Relaxed structures: In7Al

In In7Al, every In atom was replaced by Zn or Ga. Each began in the structure of In7Al, and the atoms and the lattice relaxed within its symmetry.

In7Al (Fm-3m), relaxed in LDA (Quantum ESPRESSO):
{"group": "Fm-3m", "cell": {"a": 9.101}, "sites": [["Al", "4b", 0, 0, 0.5], ["In", "4a", 0, 0, 0], ["In", "24d", 0, 0.25, 0.25]]}

In7Al (Fm-3m), relaxed in LAK (VASP):
{"group": "Fm-3m", "cell": {"a": 9.523}, "sites": [["Al", "4b", 0, 0, 0.5], ["In", "4a", 0, 0, 0], ["In", "24d", 0, 0.25, 0.25]]}

In7Al (Fm-3m), relaxed in r2SCAN-L (VASP):
{"group": "Fm-3m", "cell": {"a": 9.38}, "sites": [["Al", "4b", 0, 0, 0.5], ["In", "4a", 0, 0, 0], ["In", "24d", 0, 0.25, 0.25]]}

Zn7Al (Fm-3m), relaxed in LDA (Quantum ESPRESSO):
{"group": "Fm-3m", "cell": {"a": 7.612}, "sites": [["Al", "4b", 0, 0, 0.5], ["Zn", "4a", 0, 0, 0], ["Zn", "24d", 0, 0.25, 0.25]]}

Zn7Al (Fm-3m), relaxed in LAK (VASP):
{"group": "Fm-3m", "cell": {"a": 7.901}, "sites": [["Al", "4b", 0, 0, 0.5], ["Zn", "4a", 0, 0, 0], ["Zn", "24d", 0, 0.25, 0.25]]}

Zn7Al (Fm-3m), relaxed in r2SCAN-L (VASP):
{"group": "Fm-3m", "cell": {"a": 7.818}, "sites": [["Al", "4b", 0, 0, 0.5], ["Zn", "4a", 0, 0, 0], ["Zn", "24d", 0, 0.25, 0.25]]}

Ga7Al (Fm-3m), relaxed in PBEsol (our DFT code):
{"group": "Fm-3m", "cell": {"a": 8.241}, "sites": [["Al", "4b", 0, 0, 0.5], ["Ga", "4a", 0, 0, 0], ["Ga", "24d", 0, 0.25, 0.25]]}

Ga7Al (Fm-3m), relaxed in LDA (Quantum ESPRESSO):
{"group": "Fm-3m", "cell": {"a": 8.146}, "sites": [["Al", "4b", 0, 0, 0.5], ["Ga", "4a", 0, 0, 0], ["Ga", "24d", 0, 0.25, 0.25]]}

Ga7Al (Fm-3m), relaxed in LAK (VASP):
{"group": "Fm-3m", "cell": {"a": 8.328}, "sites": [["Al", "4b", 0, 0, 0.5], ["Ga", "4a", 0, 0, 0], ["Ga", "24d", 0, 0.25, 0.25]]}

Ga7Al (Fm-3m), relaxed in r2SCAN-L (VASP):
{"group": "Fm-3m", "cell": {"a": 8.314}, "sites": [["Al", "4b", 0, 0, 0.5], ["Ga", "4a", 0, 0, 0], ["Ga", "24d", 0, 0.25, 0.25]]}
